Relaxed structures: MgYAg2

In MgYAg2, every Y atom was replaced by Sc or Lu. Each began in the structure of MgYAg2, and the atoms and the lattice relaxed within its symmetry.

MgYAg2 (P4/mmm), relaxed in SG4 (VASP):
{"group": "P4/mmm", "cell": {"a": 3.448, "c": 6.917}, "sites": [["Ag", "2h", 0.5, 0.5, 0.2743], ["Mg", "1b", 0, 0, 0.5], ["Y", "1a", 0, 0, 0]]}

MgYAg2 (P4/mmm), relaxed in HSE06 (our DFT code):
{"group": "P4/mmm", "cell": {"a": 3.469, "c": 7.153}, "sites": [["Ag", "2h", 0.5, 0.5, 0.2734], ["Mg", "1b", 0, 0, 0.5], ["Y", "1a", 0, 0, 0]]}

MgScAg2 (P4/mmm), relaxed in PBEsol (our DFT code):
{"group": "P4/mmm", "cell": {"a": 3.333, "c": 6.709}, "sites": [["Ag", "2h", 0.5, 0.5, 0.252], ["Mg", "1b", 0, 0, 0.5], ["Sc", "1a", 0, 0, 0]]}

MgScAg2 (P4/mmm), relaxed in SG4 (VASP):
{"group": "P4/mmm", "cell": {"a": 3.337, "c": 6.714}, "sites": [["Ag", "2h", 0.5, 0.5, 0.2532], ["Mg", "1b", 0, 0, 0.5], ["Sc", "1a", 0, 0, 0]]}

MgScAg2 (P4/mmm), relaxed in HSE06 (our DFT code):
{"group": "P4/mmm", "cell": {"a": 3.339, "c": 6.966}, "sites": [["Ag", "2h", 0.5, 0.5, 0.253], ["Mg", "1b", 0, 0, 0.5], ["Sc", "1a", 0, 0, 0]]}

MgLuAg2 (P4/mmm), relaxed in PBEsol (our DFT code):
{"group": "P4/mmm", "cell": {"a": 3.406, "c": 6.815}, "sites": [["Ag", "2h", 0.5, 0.5, 0.2648], ["Lu", "1a", 0, 0, 0], ["Mg", "1b", 0, 0, 0.5]]}

MgLuAg2 (P4/mmm), relaxed in SG4 (VASP):
{"group": "P4/mmm", "cell": {"a": 3.413, "c": 6.822}, "sites": [["Ag", "2h", 0.5, 0.5, 0.2664], ["Lu", "1a", 0, 0, 0], ["Mg", "1b", 0, 0, 0.5]]}

MgLuAg2 (P4/mmm), relaxed in HSE06 (our DFT code):
{"group": "P4/mmm", "cell": {"a": 3.438, "c": 7.054}, "sites": [["Ag", "2h", 0.5, 0.5, 0.2667], ["Lu", "1a", 0, 0, 0], ["Mg", "1b", 0, 0, 0.5]]}

MgScAg2 (P4/mmm), held on the lattice of MgYAg2, relaxed in r2SCAN (our DFT code):
{"group": "P4/mmm", "cell": {"a": 3.477, "c": 6.977}, "sites": [["Ag", "2h", 0.5, 0.5, 0.2433], ["Mg", "1b", 0, 0, 0.5], ["Sc", "1a", 0, 0, 0]]}

MgScAg2 (P4/mmm), held on the lattice of MgYAg2, relaxed in PBEsol (our DFT code):
{"group": "P4/mmm", "cell": {"a": 3.444, "c": 6.911}, "sites": [["Ag", "2h", 0.5, 0.5, 0.2421], ["Mg", "1b", 0, 0, 0.5], ["Sc", "1a", 0, 0, 0]]}

MgScAg2 (P4/mmm), held on the lattice of MgYAg2, relaxed in SG4 (VASP):
{"group": "P4/mmm", "cell": {"a": 3.448, "c": 6.915}, "sites": [["Ag", "2h", 0.5, 0.5, 0.2442], ["Mg", "1b", 0, 0, 0.5], ["Sc", "1a", 0, 0, 0]]}

MgScAg2 (P4/mmm), held on the lattice of MgYAg2, relaxed in HSE06 (our DFT code):
{"group": "P4/mmm", "cell": {"a": 3.47, "c": 7.148}, "sites": [["Ag", "2h", 0.5, 0.5, 0.2427], ["Mg", "1b", 0, 0, 0.5], ["Sc", "1a", 0, 0, 0]]}
